Relaxed structures: NbWSe4

In NbWSe4, one Se atom in 24 (site 4 of 4) was replaced by P, Cl or As. All runs used one cell of 36 atoms, in which the atoms and the lattice relaxed.

P substituting for Se (site 4 of 4) in NbWSe4 (P-3m1), 1 in 24, relaxed in PBE+D3(BJ) (GPAW):
{"group": "P31m", "cell": {"a": 5.79, "c": 25.247}, "sites": [["Nb", "1a", 0, 0, 0.8754], ["Nb", "2b", "1/3", "2/3", 0.8756], ["Nb", "3c", 0, 0.6666, 0.1229], ["P", "1a", 0, 0, 0.064], ["Se", "1a", 0, 0, 0.1921], ["Se", "1a", 0, 0, 0.5598], ["Se", "1a", 0, 0, 0.6913], ["Se", "2b", "1/3", "2/3", 0.0554], ["Se", "2b", "1/3", "2/3", 0.1917], ["Se", "2b", "1/3", "2/3", 0.5598], ["Se", "2b", "1/3", "2/3", 0.6913], ["Se", "3c", 0, 0.6665, 0.808], ["Se", "3c", 0, 0.6667, 0.4404], ["Se", "3c", 0, 0.6667, 0.3089], ["Se", "3c", 0, 0.6674, 0.9431], ["W", "1a", 0, 0, 0.3746], ["W", "2b", "1/3", "2/3", 0.3746], ["W", "3c", 0, 0.6667, 0.6256]]}

Cl substituting for Se (site 4 of 4) in NbWSe4 (P-3m1), 1 in 24, relaxed in PBE+D3(BJ) (GPAW):
{"group": "P31m", "cell": {"a": 5.782, "c": 25.322}, "sites": [["Cl", "1a", 0, 0, 0.0619], ["Nb", "1a", 0, 0, 0.8747], ["Nb", "2b", "1/3", "2/3", 0.8745], ["Nb", "3c", 0, 0.6657, 0.1255], ["Se", "1a", 0, 0, 0.1928], ["Se", "1a", 0, 0, 0.5591], ["Se", "1a", 0, 0, 0.6904], ["Se", "2b", "1/3", "2/3", 0.0578], ["Se", "2b", "1/3", "2/3", 0.1924], ["Se", "2b", "1/3", "2/3", 0.5591], ["Se", "2b", "1/3", "2/3", 0.6904], ["Se", "3c", 0, 0.6663, 0.9421], ["Se", "3c", 0, 0.6666, 0.4406], ["Se", "3c", 0, 0.6667, 0.3093], ["Se", "3c", 0, 0.6668, 0.8071], ["W", "1a", 0, 0, 0.3749], ["W", "2b", "1/3", "2/3", 0.3749], ["W", "3c", 0, 0.6667, 0.6247]]}

As substituting for Se (site 4 of 4) in NbWSe4 (P-3m1), 1 in 24, relaxed in PBE+D3(BJ) (GPAW):
{"group": "P31m", "cell": {"a": 5.787, "c": 25.274}, "sites": [["As", "1a", 0, 0, 0.0562], ["Nb", "1a", 0, 0, 0.8748], ["Nb", "2b", "1/3", "2/3", 0.8755], ["Nb", "3c", 0, 0.665, 0.1239], ["Se", "1a", 0, 0, 0.1915], ["Se", "1a", 0, 0, 0.5599], ["Se", "1a", 0, 0, 0.6914], ["Se", "2b", "1/3", "2/3", 0.0563], ["Se", "2b", "1/3", "2/3", 0.1927], ["Se", "2b", "1/3", "2/3", 0.56], ["Se", "2b", "1/3", "2/3", 0.6914], ["Se", "3c", 0, 0.666, 0.8077], ["Se", "3c", 0, 0.6666, 0.4406], ["Se", "3c", 0, 0.6669, 0.3092], ["Se", "3c", 0, 0.6684, 0.9428], ["W", "1a", 0, 0, 0.3749], ["W", "2b", "1/3", "2/3", 0.3749], ["W", "3c", 0, 0.6667, 0.6257]]}
